Crystal record: Dy4FeZn4Ge6 (Cmc21)

The starting structure is that of Tm4Zn5Ge6 (Cmc21), with Tm replaced by Dy, and the Zn on one of its sites replaced by Fe.

VASP relaxed the atoms and the lattice in PBE, with PBE PAW potentials (Fe_pv, Zn, Ge_d, Dy_3), a 520 eV cutoff, Gaussian smearing of 0.1 eV and 6×6×2 k-points along the computed cell's own vectors. The spins are collinear and spin–orbit coupling is left out, so no moment has an orbital part. An atom's moment is the part within a sphere round it, so the atoms' moments needn't add up to the cell's. In a test, such moments on V to Ni lay typically 0.2 to 0.4 μB from measured ordered moments. In a test, a search of spin orders like the one below ended with antiparallel spins for three in four known antiferromagnets, and with parallel ones for seven in eight ferromagnets.

Computing times, on virtual CPUs of a shared Intel Xeon server
Method | k-points | Work | Runs | Total CPU time
PBE (VASP) | 6×6×2 | 1 cell of 30 atoms, relaxed | 5 | 20 h
A total includes any relaxation, mostly from another method's geometry, and further runs for band edges, spin states, other properties or references, whose cells and meshes can differ.

The 4f electrons of Dy are frozen in the core, as in Dy³⁺, so no computed moment includes theirs. By Hund's rules the free ion has 10 μB, from spin and orbit together, and a crystal's field can lower that. The PBE formation energy is against the pure elements, each relaxed by the same method, and has no fitted corrections. In a test on known compounds, such values lay typically 0.05 eV per atom from measured enthalpies, and over 0.18 in one case of ten. It doesn't show whether the crystal is stable against other compounds.

The crystal is orthorhombic (Cmc21). Its 30-atom cell in JSON:
{"lattice_angstrom": [[-4.2144, 0.0, 0.0], [-2.1072, 9.2832, 0.0], [0.0, 0.0, -15.2721]], "species": ["Fe", "Fe", "Zn", "Zn", "Zn", "Zn", "Zn", "Zn", "Zn", "Zn", "Ge", "Ge", "Ge", "Ge", "Ge", "Ge", "Ge", "Ge", "Ge", "Ge", "Ge", "Ge", "Dy", "Dy", "Dy", "Dy", "Dy", "Dy", "Dy", "Dy"], "fractional": [[0.6995, 0.601, 0.3775], [0.3005, 0.399, 0.8775], [0.5696, 0.8608, 0.3167], [0.4304, 0.1392, 0.8167], [0.8475, 0.3049, 0.3739], [0.1525, 0.6951, 0.8739], [0.3509, 0.2983, 0.5215], [0.6491, 0.7017, 0.0215], [0.6568, 0.6864, 0.7234], [0.3432, 0.3136, 0.2234], [0.2307, 0.5386, 0.7403], [0.5696, 0.8608, 0.5908], [0.2241, 0.5517, 0.0113], [0.7759, 0.4483, 0.5113], [0.5581, 0.8838, 0.1463], [0.4419, 0.1162, 0.6463], [0.5656, 0.8687, 0.8697], [0.4344, 0.1313, 0.3697], [0.8768, 0.2464, 0.883], [0.1232, 0.7536, 0.383], [0.4304, 0.1392, 0.0908], [0.7693, 0.4614, 0.2403], [0.0343, 0.9313, 0.7353], [0.9657, 0.0687, 0.2353], [0.8332, 0.3336, 0.6939], [0.1668, 0.6664, 0.1939], [0.1779, 0.6441, 0.5584], [0.8221, 0.3559, 0.0584], [0.9839, 0.0321, 0.4967], [0.0161, 0.9679, 0.9967]]}

Spin moments in μB, without the 4f electrons of Dy, in the same order of atoms:
PBE: 2.59 2.59 0.01 0.01 0.01 0.01 0.02 0.02 0.01 0.01 0.00 0.01 0.00 0.00 0.01 0.01 0.01 0.01 0.00 0.00 0.01 0.00 0.06 0.06 0.02 0.02 0.02 0.02 0.07 0.07

Property | Method and value
Net spin moment of the 30-atom cell, without the 4f electrons of Dy | PBE gives 6.16 μB
Formation energy | PBE gives −0.506 eV/atom
Volume | PBE gives 19.92 Å³ per atom

In PBE the state given has parallel spins, and no gap or one of under 0.1 eV. Its spins started with sizes of 3 μB on Fe. The crystal was first relaxed from a start with parallel spins, and one other pattern of signs was then tried at that geometry. The first state is the one given. The other had antiparallel spins that cancel, and lay 46 meV per atom of Fe above it. An order that wasn't tried may lie lower. The relaxation kept the symmetry of the atoms and their starting spins. Any distortions of under 0.02 Å were then averaged out.